Relaxed structures: RuIr2NbO8

In RuIr2NbO8, every Ru atom was replaced by Ti, V, Fe or Rh. Each began in the structure of RuIr2NbO8, and the atoms and the lattice relaxed within its symmetry.

RuIr2NbO8 (Imm2), unstable to distortion according to a learned potential, relaxed in LDA (SIESTA):
{"group": "Imm2", "cell": {"a": 6.383, "b": 6.496, "c": 6.144}, "sites": [["Ir", "2a", 0, 0, 0.4992], ["Ir", "2b", 0, 0.5, 0.7545], ["Nb", "2b", 0, 0.5, 0.2406], ["O", "4c", 0.1908, 0, 0.7502], ["O", "4c", 0.1944, 0, 0.2493], ["O", "4d", 0, 0.2968, 0.0057], ["O", "4d", 0, 0.3063, 0.4974], ["Ru", "2a", 0, 0, 0.0004]]}

TiIr2NbO8 (Imm2), relaxed in LDA (SIESTA):
{"group": "Imm2", "cell": {"a": 6.588, "b": 6.674, "c": 5.813}, "sites": [["Ir", "2a", 0, 0, 0.4994], ["Ir", "2b", 0, 0.5, 0.7423], ["Nb", "2b", 0, 0.5, 0.2648], ["O", "4c", 0.1961, 0, 0.7575], ["O", "4c", 0.2045, 0, 0.2386], ["O", "4d", 0, 0.2873, 0.4924], ["O", "4d", 0, 0.3041, 0.0009], ["Ti", "2a", 0, 0, 0.0148]]}

VIr2NbO8 (Imm2), relaxed in LDA (SIESTA):
{"group": "Imm2", "cell": {"a": 6.545, "b": 6.671, "c": 5.751}, "sites": [["Ir", "2a", 0, 0, 0.4946], ["Ir", "2b", 0, 0.5, 0.7416], ["Nb", "2b", 0, 0.5, 0.2626], ["O", "4c", 0.1869, 0, 0.7645], ["O", "4c", 0.206, 0, 0.2319], ["O", "4d", 0, 0.2886, 0.4882], ["O", "4d", 0, 0.2992, 0.0043], ["V", "2a", 0, 0, 0.0232]]}

FeIr2NbO8 (Imm2), spin-polarized, unstable to distortion according to a learned potential, relaxed in LDA (SIESTA):
{"group": "Imm2", "cell": {"a": 6.295, "b": 6.459, "c": 5.958}, "sites": [["Fe", "2a", 0, 0, 0.0017], ["Ir", "2a", 0, 0, 0.5019], ["Ir", "2b", 0, 0.5, 0.754], ["Nb", "2b", 0, 0.5, 0.223], ["O", "4c", 0.1891, 0, 0.7646], ["O", "4c", 0.1915, 0, 0.2441], ["O", "4d", 0, 0.2829, 0.0035], ["O", "4d", 0, 0.3055, 0.4975]]}

RhIr2NbO8 (Imm2), relaxed in LDA (SIESTA):
{"group": "Imm2", "cell": {"a": 6.378, "b": 6.492, "c": 6.142}, "sites": [["Ir", "2a", 0, 0, 0.4998], ["Ir", "2b", 0, 0.5, 0.7531], ["Nb", "2b", 0, 0.5, 0.239], ["O", "4c", 0.1914, 0, 0.7494], ["O", "4c", 0.1959, 0, 0.2518], ["O", "4d", 0, 0.2989, 0.0057], ["O", "4d", 0, 0.306, 0.4974], ["Rh", "2a", 0, 0, 0.9994]]}
